Relaxed structures: Ni3In4Sn

A uniaxial stress strained Ni3In4Sn along [110]. Positive strain is tensile. The atoms and the rest of the lattice relaxed, so that the only stress is the imposed one.

Ni3In4Sn (P4mm), unstable to distortion according to a learned potential, relaxed in r2SCAN (VASP):
{"group": "P4mm", "cell": {"a": 3.12, "c": 14.924}, "sites": [["In", "1a", 0, 0, 0.5217], ["In", "1a", 0, 0, 0.7314], ["In", "1a", 0, 0, 0.9424], ["In", "1b", 0.5, 0.5, 0.118], ["Ni", "1b", 0.5, 0.5, 0.4156], ["Ni", "1b", 0.5, 0.5, 0.627], ["Ni", "1b", 0.5, 0.5, 0.8353], ["Sn", "1a", 0, 0, 0.3085]]}

Ni3In4Sn (P4mm), unstable to distortion according to a learned potential, relaxed in PBEsol (VASP):
{"group": "P4mm", "cell": {"a": 3.112, "c": 14.635}, "sites": [["In", "1a", 0, 0, 0.5206], ["In", "1a", 0, 0, 0.7322], ["In", "1a", 0, 0, 0.946], ["In", "1b", 0.5, 0.5, 0.12], ["Ni", "1b", 0.5, 0.5, 0.4137], ["Ni", "1b", 0.5, 0.5, 0.6269], ["Ni", "1b", 0.5, 0.5, 0.8363], ["Sn", "1a", 0, 0, 0.3045]]}

Ni3In4Sn (P4mm), +0.75% uniaxial strain along [110], relaxed in r2SCAN (VASP):
{"group": "Cmm2", "cell": {"a": 4.41, "b": 4.445, "c": 14.842}, "sites": [["In", "2a", 0, 0, 0.5216], ["In", "2a", 0, 0, 0.7314], ["In", "2a", 0, 0, 0.9427], ["In", "2b", 0, 0.5, 0.1183], ["Ni", "2b", 0, 0.5, 0.4155], ["Ni", "2b", 0, 0.5, 0.627], ["Ni", "2b", 0, 0.5, 0.8351], ["Sn", "2a", 0, 0, 0.3082]]}

Ni3In4Sn (P4mm), +0.75% uniaxial strain along [110], relaxed in PBEsol (VASP):
{"group": "Cmm2", "cell": {"a": 4.397, "b": 4.434, "c": 14.575}, "sites": [["In", "2a", 0, 0, 0.5207], ["In", "2a", 0, 0, 0.7321], ["In", "2a", 0, 0, 0.9459], ["In", "2b", 0, 0.5, 0.12], ["Ni", "2b", 0, 0.5, 0.414], ["Ni", "2b", 0, 0.5, 0.6269], ["Ni", "2b", 0, 0.5, 0.8359], ["Sn", "2a", 0, 0, 0.3046]]}

Ni3In4Sn (P4mm), +1.5% uniaxial strain along [110], relaxed in r2SCAN (VASP):
{"group": "Cmm2", "cell": {"a": 4.407, "b": 4.478, "c": 14.77}, "sites": [["In", "2a", 0, 0, 0.5216], ["In", "2a", 0, 0, 0.7314], ["In", "2a", 0, 0, 0.9429], ["In", "2b", 0, 0.5, 0.1184], ["Ni", "2b", 0, 0.5, 0.4156], ["Ni", "2b", 0, 0.5, 0.627], ["Ni", "2b", 0, 0.5, 0.8349], ["Sn", "2a", 0, 0, 0.3081]]}

Ni3In4Sn (P4mm), +1.5% uniaxial strain along [110], relaxed in PBEsol (VASP):
{"group": "Cmm2", "cell": {"a": 4.393, "b": 4.467, "c": 14.523}, "sites": [["In", "2a", 0, 0, 0.5208], ["In", "2a", 0, 0, 0.732], ["In", "2a", 0, 0, 0.9457], ["In", "2b", 0, 0.5, 0.1199], ["Ni", "2b", 0, 0.5, 0.4144], ["Ni", "2b", 0, 0.5, 0.6269], ["Ni", "2b", 0, 0.5, 0.8356], ["Sn", "2a", 0, 0, 0.3047]]}

Ni3In4Sn (P4mm), +2.25% uniaxial strain along [110], relaxed in r2SCAN (VASP):
{"group": "Cmm2", "cell": {"a": 4.403, "b": 4.511, "c": 14.712}, "sites": [["In", "2a", 0, 0, 0.5217], ["In", "2a", 0, 0, 0.7314], ["In", "2a", 0, 0, 0.943], ["In", "2b", 0, 0.5, 0.1184], ["Ni", "2b", 0, 0.5, 0.4158], ["Ni", "2b", 0, 0.5, 0.627], ["Ni", "2b", 0, 0.5, 0.8346], ["Sn", "2a", 0, 0, 0.308]]}

Ni3In4Sn (P4mm), +2.25% uniaxial strain along [110], relaxed in PBEsol (VASP):
{"group": "Cmm2", "cell": {"a": 4.389, "b": 4.5, "c": 14.472}, "sites": [["In", "2a", 0, 0, 0.5209], ["In", "2a", 0, 0, 0.732], ["In", "2a", 0, 0, 0.9456], ["In", "2b", 0, 0.5, 0.1198], ["Ni", "2b", 0, 0.5, 0.4147], ["Ni", "2b", 0, 0.5, 0.6269], ["Ni", "2b", 0, 0.5, 0.8352], ["Sn", "2a", 0, 0, 0.3049]]}

Ni3In4Sn (P4mm), +2.25% uniaxial strain along [110], other dimensions held, relaxed in r2SCAN (VASP):
{"group": "Cmm2", "cell": {"a": 4.412, "b": 4.511, "c": 14.919}, "sites": [["In", "2a", 0, 0, 0.5227], ["In", "2a", 0, 0, 0.7307], ["In", "2a", 0, 0, 0.9404], ["In", "2b", 0, 0.5, 0.1167], ["Ni", "2b", 0, 0.5, 0.4179], ["Ni", "2b", 0, 0.5, 0.6272], ["Ni", "2b", 0, 0.5, 0.8333], ["Sn", "2a", 0, 0, 0.311]]}

Ni3In4Sn (P4mm), +2.25% uniaxial strain along [110], other dimensions held, relaxed in PBEsol (VASP):
{"group": "Cmm2", "cell": {"a": 4.401, "b": 4.5, "c": 14.634}, "sites": [["In", "2a", 0, 0, 0.5214], ["In", "2a", 0, 0, 0.7316], ["In", "2a", 0, 0, 0.9441], ["In", "2b", 0, 0.5, 0.1194], ["Ni", "2b", 0, 0.5, 0.4156], ["Ni", "2b", 0, 0.5, 0.6269], ["Ni", "2b", 0, 0.5, 0.8345], ["Sn", "2a", 0, 0, 0.3066]]}
